Relaxed structures: CdSn4Te5

In CdSn4Te5, every Te atom was replaced by S or Se. Each began in the structure of CdSn4Te5, and the atoms and the lattice relaxed within its symmetry.

CdSn4Te5 (I4/mmm), relaxed in PBEsol (VASP):
{"group": "I4/mmm", "cell": {"a": 4.413, "c": 31.053}, "sites": [["Cd", "2a", 0, 0, 0], ["Sn", "4e", 0, 0, 0.1993], ["Sn", "4e", 0, 0, 0.4014], ["Te", "2b", 0, 0, 0.5], ["Te", "4e", 0, 0, 0.0975], ["Te", "4e", 0, 0, 0.3006]]}

CdSn4S5 (I4/mmm), unstable to distortion according to a learned potential, relaxed in r2SCAN (VASP):
{"group": "I4/mmm", "cell": {"a": 4.094, "c": 29.618}, "sites": [["Cd", "2a", 0, 0, 0], ["S", "2b", 0, 0, 0.5], ["S", "4e", 0, 0, 0.0863], ["S", "4e", 0, 0, 0.2918], ["Sn", "4e", 0, 0, 0.2032], ["Sn", "4e", 0, 0, 0.4092]]}
